Computed properties of Ba2Y2O5 (Ima2)

Ba2Y2O5 was modelled from Ba2Lu2O5 (Ima2) by replacing Lu by Y.

How was it computed?
HSE06: hybrid DFT (our DFT code), gave the structure
r2SCAN: meta-GGA DFT (our DFT code), relaxed for itself
B3LYP+SOC: hybrid DFT (our DFT code), relaxed for itself

Computing times, on virtual CPUs of a shared AMD EPYC server
Method | k-points | One run
HSE06 (our DFT code) | 3×3×3 | 72 s on 2 CPUs
r2SCAN (our DFT code) | 4×4×4 | 97 s on 1 CPU
SCAN+rVV10 (VASP) | 4×4×4 | not given
r2SCAN+D3(BJ)-ATM (our DFT code) | 4×4×4 | 40 s on 1 CPU
B3LYP+SOC (our DFT code) | 3×3×3 | 3.4 min on 8 CPUs
One run is the wall time to compute the 18-atom cell from scratch, at fixed geometry with those k-points, plus any analysis of its bands, orbitals and charges, which differs between methods. Semilocal runs correct the energies, forces and stresses of HSE06 (our DFT code) and B3LYP+SOC (our DFT code) for a coarse k-mesh, and a single run's time leaves them out.

B3LYP is a global hybrid with parameters that were fitted to molecules. The HSE06 k-mesh is coarse, which can put its gap about 0.05 eV off.

Where are the atoms?
The crystal is orthorhombic (Ima2). Its primitive cell in extended XYZ format, in Å:
18
Lattice="0 0 6.2165 0 6.4033 0 -8.3434 3.2016 3.1082" pbc="T T T"
O -4.172 7.254 5.449
O -4.172 2.351 2.341
O -8.123 7.973 4.634
O -0.221 1.632 1.526
O -0.221 1.57 4.634
O -8.123 8.035 7.743
O -6.041 3.662 5.999
O -2.303 5.942 2.891
O -2.303 3.662 5.999
O -6.041 5.942 2.891
Ba -6.566 3.368 3.121
Ba -1.778 6.237 6.23
Ba -1.778 3.368 3.121
Ba -6.566 6.237 6.229
Y 0 0 3.063
Y 0 3.202 6.171
Y -4.172 6.832 3.324
Y -4.172 2.773 6.433

Ba has 7 O at 2.64 to 2.94 Å.

What does the calculation predict?
Band gap (eV): HSE06 gives 4.16, r2SCAN gives 3.11, B3LYP+SOC gives 4.43
Formation energy (eV/atom): HSE06 gives −3.189, r2SCAN gives −3.358
Volume per atom (Å³): HSE06 gives 18.45, r2SCAN gives 18.56, B3LYP+SOC gives 19.04
Harmonic-mean electron mass (m_e): r2SCAN gives 0.554

In HSE06 the gap is direct.

What is known of its stability?
At 0 K, HSE06 finds no imaginary vibration at the zone centre.